Relaxed structures: Al4TaNb3O16

In Al4TaNb3O16, one Al atom in 4 (site 1 of 2) was replaced by Sc or Ge. All runs used one cell of 24 atoms, in which the atoms and the lattice relaxed.

Sc substituting for Al (site 1 of 2) in Al4TaNb3O16 (Immm), 1 in 4, relaxed in r2SCAN (VASP):
24
Lattice="-4.5355 0 4.5363 4.6796 0 4.6787 0.072 6.0509 4.6075" pbc="T T T"
O -1.347 0.001 3.188
O 0.935 1.477 3.744
Al 0.072 0.005 4.607
Al 0.072 2.943 4.607
Sc 0.072 6.049 4.608
O -0.791 1.477 5.471
O -0.827 4.359 5.507
O 3.777 1.698 5.581
O -3.133 3.011 5.938
O -3.089 0.004 5.982
O 1.491 0.001 6.027
O 1.476 3.046 6.011
Ta -2.196 1.522 6.876
Nb 2.412 1.505 6.947
Nb -2.196 4.516 6.876
Nb 2.412 4.494 6.947
O -1.302 0.004 7.769
O -1.258 3.011 7.813
O 3.348 3.046 7.883
O -3.564 4.359 8.244
O 1.047 1.698 8.312
O 1.01 4.586 8.349
Al 0.144 3.111 9.215
O -0.722 4.586 10.081

Sc substituting for Al (site 1 of 2) in Al4TaNb3O16 (Immm), 1 in 4, relaxed in PBEsol (VASP):
24
Lattice="-4.5356 0 4.5365 4.6821 0 4.6813 0.0733 6.0284 4.6089" pbc="T T T"
O -1.348 0 3.188
O 0.939 1.47 3.743
Al 0.073 0.004 4.609
Al 0.073 2.934 4.609
Sc 0.073 6.026 4.609
O -0.792 1.47 5.474
O -0.827 4.348 5.509
O 3.78 1.683 5.584
O -3.131 3.001 5.941
O -3.091 0.002 5.981
O 1.495 0 6.03
O 1.481 3.033 6.016
Ta -2.195 1.52 6.877
Nb 2.414 1.504 6.949
Nb -2.195 4.508 6.877
Nb 2.414 4.484 6.949
O -1.298 0.002 7.773
O -1.258 3.001 7.813
O 3.348 3.033 7.883
O -3.562 4.348 8.245
O 1.049 1.683 8.315
O 1.015 4.568 8.349
Al 0.147 3.096 9.218
O -0.722 4.568 10.087

Ge substituting for Al (site 1 of 2) in Al4TaNb3O16 (Immm), 1 in 4, spin-polarized, relaxed in r2SCAN (VASP):
24
Lattice="-4.5396 0 4.5404 4.6253 0 4.6245 0.0429 5.9275 4.5824" pbc="T T T"
O 0.917 1.46 3.708
Al 0.043 0.001 4.582
Al 0.043 2.913 4.582
Ge 0.043 5.923 4.582
O -0.817 4.466 5.443
O -0.831 1.46 5.457
O 3.762 1.474 5.488
O -3.186 0.023 5.894
O 1.367 2.944 5.906
O -3.158 2.973 5.922
Ta -2.227 1.481 6.853
Nb 2.356 1.549 6.895
Nb 2.356 4.382 6.895
Nb -2.227 4.502 6.853
O -1.268 0.023 7.811
O -1.296 2.973 7.784
O -1.283 5.908 7.796
O 3.344 2.944 7.883
O 0.949 1.474 8.302
O 0.963 4.439 8.288
O -3.637 4.466 8.263
Al 0.086 3.004 9.165
O -0.791 4.439 10.042
O 1.455 5.908 10.533

Ge substituting for Al (site 1 of 2) in Al4TaNb3O16 (Immm), 1 in 4, spin-polarized, relaxed in PBEsol (VASP):
24
Lattice="-4.5414 0 4.5422 4.635 0 4.6341 0.0468 5.9078 4.5882" pbc="T T T"
O 0.923 1.46 3.712
Al 0.047 0.003 4.588
Al 0.047 2.906 4.588
Ge 0.047 5.903 4.588
O -0.829 1.46 5.465
O 3.769 1.471 5.5
O -0.817 4.446 5.452
O -3.182 0.015 5.901
O 1.385 2.936 5.927
O -3.158 2.965 5.925
Ta -2.224 1.475 6.859
Nb 2.364 1.522 6.905
Nb 2.364 4.376 6.905
Nb -2.224 4.477 6.859
O -1.265 0.015 7.818
O -1.29 2.965 7.793
O -1.278 5.895 7.805
O 3.343 2.936 7.884
O 0.959 1.471 8.311
O -3.631 4.446 8.267
O 0.974 4.43 8.296
Al 0.094 2.995 9.176
O -0.786 4.43 10.057
O 1.465 5.895 10.548
